Monoclinic CuBiO2 from first principles

The starting structure is a calculated one from the Alexandria database (agm002169485).

HSE06: hybrid DFT (our DFT code), gave the structure
r2SCAN: meta-GGA DFT (our DFT code), relaxed for itself
PBEsol+U: local-orbital DFT (SIESTA; U = 5.5 eV on Cu 3d), at the HSE06 geometry

Computing times, on virtual CPUs of a shared AMD EPYC server
Method | k-points | One run
HSE06 (our DFT code) | 8×8×4 | 59 s on 4 CPUs
r2SCAN (our DFT code) | 8×8×4 | 69 s on 1 CPU
PBEsol+U (SIESTA) | 8×8×4 | not given
r2SCAN+D4 (our DFT code) | 8×8×4 | 32 s on 1 CPU
revPBE0 (our DFT code) | 5×5×3 | 45 s on 2 CPUs
One run is the wall time to compute the 8-atom cell from scratch, at fixed geometry with those k-points, plus any analysis of its bands, orbitals and charges, which differs between methods.

Spin-orbit coupling is left out of the properties listed below, though the crystal holds Bi.

data_CuBiO2
_symmetry_space_group_name_H-M 'C2/m'
_symmetry_Int_Tables_number 12
_cell_length_a 11.543
_cell_length_b 3.586
_cell_length_c 6.939
_cell_angle_alpha 90
_cell_angle_beta 99.45
_cell_angle_gamma 90
loop_
_atom_site_label
_atom_site_fract_x
_atom_site_fract_y
_atom_site_fract_z
O1 0.1473 0 0.1413
O2 0.3414 0 0.4883
Cu1 0 0 0
Cu2 0 0.5 0.5
Bi1 0.2522 0 0.7316

Bi has 5 O at 2.12 to 2.48 Å.

Band gap (eV): HSE06 gives 2.29, r2SCAN gives 1.15, PBEsol+U gives 1.37
Formation energy (eV/atom): HSE06 gives −0.840, r2SCAN gives −0.917
Volume per atom (Å³): HSE06 gives 17.71, r2SCAN gives 17.19
Harmonic-mean electron mass (m_e): r2SCAN gives 0.381, PBEsol+U gives 0.491

In HSE06 the gap is indirect. revPBE0 typically makes a semiconductor's gap 0.6 eV too wide. The hybrid revPBE0 in our DFT code disagrees on the band gap, giving 3.05 eV.

At 0 K, PBEsol in our DFT code finds a vibration that is very soft or unstable.